SbVS4 (P3m1)

The starting structure is that of SnS2 (P6_3mc), with Sn replaced by equal parts of Sb and V in one ordered arrangement.

PBE+D3(BJ): plane-wave DFT (VASP), gave the structure

Computing times, on virtual CPUs of a shared server
Method | k-points | One run
PBE+D3(BJ) (VASP) | 12×12×3 | 4.9 min on 1 CPU
r2SCAN (VASP) | 12×12×3 | 11 min on 2 CPUs
One run is the wall time to compute the 6-atom cell from scratch, at fixed geometry with those k-points, plus any analysis of its bands, orbitals and charges, which differs between methods.

A machine-learned potential finds that this structure, once disturbed, distorts and gains at least 9 meV per atom. The density of states is a broadened average over interpolated bands, and can be 20% or more from the value at the Fermi level itself. The formation energy's elemental references include the S8 molecule. Bulk SbVS4 was computed with parallel spins. At its relaxed geometry under PBE+D3(BJ), the lower of two antiparallel starts ends within 15 meV per magnetic atom, so the true order is left open.

The crystal is trigonal (P3m1). Its primitive cell in extended XYZ format, in Å:
6
Lattice="-1.7342 -3.0037 0 3.4684 0 0 0 0 11.4484" pbc="T T T"
S 0 -2.002 8.774
S 1.734 -1.001 2.781
S 0 0 0.113
S 0 0 5.504
V 0 -2.002 1.448
Sb 1.734 -1.001 7.14

Formation energy (eV/atom): PBE+D3(BJ) gives −0.497
Spin moment per atom (μB): PBE+D3(BJ) gives 0.17
Volume per atom (Å³): PBE+D3(BJ) gives 19.88
Density of states at E_F (states/eV per atom): PBE+D3(BJ) gives 0.52

It has no band gap in PBE+D3(BJ), and the states at the Fermi level are mainly V d and S p. Local-orbital LDA in the program CP2K has no result, as it failed a test of convergence.